Relaxed structures: SiBr4

In SiBr4, every Si atom was replaced by Ge or Sn. Each began in the structure of SiBr4, and the atoms and the lattice relaxed within its symmetry.

SiBr4 (I-42m), relaxed in rev-vdW-DF2 (VASP) (doubtful: two programs disagree under rev-vdW-DF2):
{"group": "I-42m", "cell": {"a": 5.671, "c": 10.398}, "sites": [["Br", "8i", 0.2247, 0.2247, 0.1239], ["Si", "2a", 0, 0, 0]]}

SiBr4 (I-42m), relaxed in PBEsol+D3 (SIESTA):
{"group": "I-42m", "cell": {"a": 5.418, "c": 10.251}, "sites": [["Br", "8i", 0.2353, 0.2353, 0.1263], ["Si", "2a", 0, 0, 0]]}

GeBr4 (I-42m), relaxed in rev-vdW-DF2 (VASP) (doubtful: two programs disagree under rev-vdW-DF2):
{"group": "I-42m", "cell": {"a": 5.688, "c": 10.555}, "sites": [["Br", "8i", 0.2325, 0.2325, 0.1281], ["Ge", "2a", 0, 0, 0]]}

GeBr4 (I-42m), relaxed in PBEsol+D3 (SIESTA):
{"group": "I-42m", "cell": {"a": 5.42, "c": 10.481}, "sites": [["Br", "8i", 0.2441, 0.2441, 0.1307], ["Ge", "2a", 0, 0, 0]]}

SnBr4 (I-42m), relaxed in HSE06+D3 (VASP):
{"group": "I-42m", "cell": {"a": 5.984, "c": 11.479}, "sites": [["Br", "8i", 0.2344, 0.2344, 0.1249], ["Sn", "2a", 0, 0, 0]]}

SnBr4 (I-42m), relaxed in rev-vdW-DF2 (VASP):
{"group": "I-42m", "cell": {"a": 5.67, "c": 11.177}, "sites": [["Br", "8i", 0.2495, 0.2495, 0.1315], ["Sn", "2a", 0, 0, 0]]}

SnBr4 (I-42m), relaxed in r2SCAN+D3(BJ) (VASP):
{"group": "I-42m", "cell": {"a": 5.705, "c": 11.183}, "sites": [["Br", "8i", 0.2458, 0.2458, 0.1295], ["Sn", "2a", 0, 0, 0]]}

SnBr4 (I-42m), relaxed in PBEsol+D3 (SIESTA):
{"group": "I-42m", "cell": {"a": 5.423, "c": 10.999}, "sites": [["Br", "8i", 0.2398, 0.2398, 0.6344], ["Sn", "2a", 0, 0, 0]]}

GeBr4 (I-42m), held on the lattice of SiBr4, relaxed in HSE06+D3 (VASP):
{"group": "I-42m", "cell": {"a": 5.967, "c": 10.716}, "sites": [["Br", "8i", 0.2197, 0.2197, 0.1232], ["Ge", "2a", 0, 0, 0]]}

GeBr4 (I-42m), held on the lattice of SiBr4, relaxed in rev-vdW-DF2 (VASP):
{"group": "I-42m", "cell": {"a": 5.672, "c": 10.399}, "sites": [["Br", "8i", 0.2337, 0.2337, 0.1293], ["Ge", "2a", 0, 0, 0]]}

GeBr4 (I-42m), held on the lattice of SiBr4, relaxed in r2SCAN+D3(BJ) (VASP):
{"group": "I-42m", "cell": {"a": 5.714, "c": 10.396}, "sites": [["Br", "8i", 0.2296, 0.2296, 0.1277], ["Ge", "2a", 0, 0, 0]]}

GeBr4 (I-42m), held on the lattice of SiBr4, relaxed in PBEsol+D3 (SIESTA):
{"group": "I-42m", "cell": {"a": 5.416, "c": 10.252}, "sites": [["Br", "8i", 0.2454, 0.2454, 0.1321], ["Ge", "2a", 0, 0, 0]]}
